Relaxed structures: AgF3

One point defect at a time was put into AgF3: F vacancy; Cu interstitial; O interstitial. The perfect cell has 32 atoms. Its lattice was held, and the atoms relaxed.

AgF3 (Im-3), relaxed in r2SCAN:
{"group": "Im-3", "cell": {"a": 8.098}, "sites": [["Ag", "8c", 0.25, 0.25, 0.25], ["F", "24g", 0, 0.2648, 0.2344]]}

AgF3 (Im-3), relaxed in PBEsol:
{"group": "Im-3", "cell": {"a": 8.045}, "sites": [["Ag", "8c", 0.25, 0.25, 0.25], ["F", "24g", 0, 0.2741, 0.2239]]}

A neutral F vacancy in AgF3 (Im-3), 32-atom cell, relaxed in r2SCAN:
31
Lattice="0 -8.0975 0 0 0 8.0975 -8.0975 0 0" pbc="T T T"
F -5.84 -6.182 0
F -5.976 -1.928 0
F -2.127 -1.791 0
F -0.056 -6.034 1.672
F -2.1 -4.106 1.677
F -6.022 -4.044 1.926
F -8.093 -2.086 1.92
Ag -6.079 -6.079 2.018
Ag -2.016 -6.064 1.988
Ag -6.079 -2.03 2.023
Ag -2.029 -2.03 2.018
F -1.96 -8.04 2.149
F -4.064 -1.974 2.123
F -6.136 -0.016 2.118
F -3.991 -6.118 2.155
F -6.267 -5.988 4.049
F -1.771 -5.815 4.049
F -1.944 -2.218 4.049
F -6.189 -2.14 4.049
F -1.96 -8.04 5.948
F -3.991 -6.118 5.943
F -4.064 -1.974 5.974
F -6.136 -0.016 5.98
Ag -6.079 -6.079 6.08
Ag -2.016 -6.064 6.109
Ag -6.079 -2.03 6.074
Ag -2.029 -2.03 6.08
F -6.022 -4.044 6.171
F -8.093 -2.086 6.177
F -0.056 -6.034 6.426
F -2.1 -4.106 6.421

A neutral F vacancy in AgF3 (Im-3), 32-atom cell, relaxed in PBEsol:
31
Lattice="0 -8.0453 0 0 0 8.0453 -8.0453 0 0" pbc="T T T"
F -5.745 -6.245 0
F -5.86 -1.832 0
F -2.2 -1.713 0
F -0.052 -5.906 1.598
F -2.19 -4.076 1.615
F -5.884 -4.025 1.835
F 0 -2.167 1.819
Ag -6.042 -6.043 2.003
Ag -1.999 -6.021 1.985
Ag -6.04 -2.02 2.012
Ag -2.017 -2.02 2.003
F -1.853 -7.991 2.168
F -3.967 -6.163 2.189
F -4.035 -1.871 2.204
F -6.205 -0.015 2.189
F -6.262 -5.872 4.023
F -1.715 -5.731 4.023
F -6.241 -2.231 4.023
F -1.86 -2.246 4.023
F -4.035 -1.871 5.841
F -1.853 -7.991 5.877
F -3.967 -6.163 5.856
F -6.205 -0.015 5.857
Ag -6.042 -6.043 6.042
Ag -6.04 -2.02 6.034
Ag -2.017 -2.02 6.042
Ag -1.999 -6.021 6.06
F -5.884 -4.025 6.21
F 0 -2.167 6.226
F -0.052 -5.906 6.448
F -2.19 -4.076 6.431

A neutral Cu interstitial in AgF3 (Im-3), 32-atom cell, relaxed in r2SCAN:
33
Lattice="0 -8.0975 0 0 0 8.0975 -8.0975 0 0" pbc="T T T"
F -3.913 -5.834 1.4
F -1.832 -4.065 1.79
F -6.234 -3.993 1.902
F -4.079 -2.113 1.895
Ag -6.075 -6.01 2.006
Ag -2.04 -6.015 2.016
Ag -6.113 -1.967 2.047
F -5.966 -8.033 2.146
Ag -2.067 -1.978 2.078
F -2.248 -7.97 2.266
F -0.052 -1.816 2.252
F -0.15 -6.189 2.596
F -5.581 -5.983 4.121
F -5.917 -2.318 4.184
F -2.305 -2.787 4.274
F -2.35 -5.795 4.673
F -1.959 -0.341 5.014
Ag -0.839 -6.886 5.139
F -7.84 -5.288 5.448
F -7.391 -7.943 5.604
Ag -6 -5.971 6.046
F -8.015 -2.524 5.974
Ag -2.135 -2.176 6.102
Ag -6.136 -2 6.087
F -4.255 -1.473 6.199
F -4.324 -4.269 6.461
F -4.187 -6.746 6.672
Cu -3.065 -5.395 6.944
F -1.919 -4.082 7.092
F -1.837 -6.505 7.511
F -1.961 -1.569 7.929
F -6.463 -5.98 7.962
F -6.337 -1.716 7.999

A neutral Cu interstitial in AgF3 (Im-3), 32-atom cell, relaxed in PBEsol:
33
Lattice="0 -8.0453 0 0 0 8.0453 -8.0453 0 0" pbc="T T T"
F -3.938 -5.829 1.468
F -1.81 -4.062 1.721
F -4.03 -2.165 1.763
F -5.893 -8.025 2.041
Ag -6.033 -6.015 1.998
Ag -2.021 -6.018 2.007
F -6.218 -4.01 1.977
Ag -6.06 -1.995 2.02
Ag -2.039 -2.003 2.035
F -2.228 -7.975 2.313
F -0.046 -1.824 2.307
F -0.093 -6.199 2.535
F -5.494 -6.065 4.109
F -5.677 -2.159 4.144
F -2.303 -2.643 4.179
F -2.341 -5.67 4.595
Ag -0.879 -6.791 5.129
F -2.088 -0.237 5.078
F -7.756 -5.246 5.352
F -7.424 -7.881 5.653
F -7.915 -2.543 5.728
Ag -5.957 -5.993 6.012
Ag -2.077 -2.088 6.046
Ag -6.079 -2 6.042
F -4.373 -4.242 6.387
F -4.248 -1.449 6.358
F -4.147 -6.71 6.69
Cu -3.064 -5.308 6.904
F -1.938 -3.958 6.98
F -1.797 -6.366 7.519
F -6.458 -5.94 7.908
F -6.47 -1.871 7.945
F -1.841 -1.522 7.907

A neutral O interstitial in AgF3 (Im-3), 32-atom cell, relaxed in r2SCAN:
33
Lattice="0 -8.0975 0 0 0 8.0975 -8.0975 0 0" pbc="T T T"
F -6.364 -6.036 0.025
F -1.734 -6.036 0.025
F -5.909 -1.918 0.069
F -2.188 -1.918 0.069
F -4.049 -7.424 0.755
O -4.049 -6.401 1.705
F 0 -2.232 1.921
F -5.792 -4.022 2.017
F -2.305 -4.022 2.017
F -6.36 -8.072 2.141
F -1.737 -8.072 2.141
Ag -6.097 -6.044 2.062
Ag -2.001 -6.044 2.062
Ag -6.075 -1.997 2.08
Ag -2.022 -1.997 2.08
F -4.049 -1.773 2.257
F 0 -5.719 2.379
F -5.788 -6.019 4.091
F -2.31 -6.019 4.091
F -6.232 -2.055 4.089
F -1.865 -2.055 4.089
F 0 -5.971 5.851
F -4.049 -1.913 5.972
F -6.134 -8.06 6.08
F -1.964 -8.06 6.08
Ag -6.075 -6.027 6.107
Ag -2.022 -6.027 6.107
Ag -6.074 -1.98 6.126
Ag -2.024 -1.98 6.126
F -6.009 -3.997 6.161
F -2.089 -3.997 6.161
F -4.049 -6.069 6.349
F 0 -2.042 6.287

A neutral O interstitial in AgF3 (Im-3), 32-atom cell, relaxed in PBEsol:
33
Lattice="0 -8.0453 0 0 0 8.0453 -8.0453 0 0" pbc="T T T"
F -6.345 -6.072 0.031
F -1.7 -6.072 0.031
F -5.809 -1.785 0.053
F -2.236 -1.785 0.053
F -4.023 -7.428 0.764
O -4.023 -6.499 1.798
F 0 -2.25 1.834
F -5.715 -3.992 1.904
F -2.33 -3.992 1.904
Ag -6.057 -6 2.048
Ag -1.989 -6 2.048
Ag -6.036 -1.982 2.061
Ag -2.009 -1.982 2.061
F -6.365 -8.017 2.211
F -1.68 -8.017 2.211
F -4.023 -1.737 2.314
F 0 -5.63 2.374
F -5.702 -5.882 4.053
F -2.343 -5.882 4.053
F -6.253 -2.153 4.069
F -1.792 -2.153 4.069
F 0 -5.797 5.783
F -6.22 -8 5.928
F -1.826 -8 5.928
F -4.023 -1.786 5.86
Ag -6.037 -5.983 6.063
Ag -2.008 -5.983 6.063
Ag -6.035 -1.964 6.081
Ag -2.01 -1.964 6.081
F -5.844 -3.97 6.228
F -2.201 -3.97 6.228
F -4.023 -6.156 6.325
F 0 -2.136 6.314
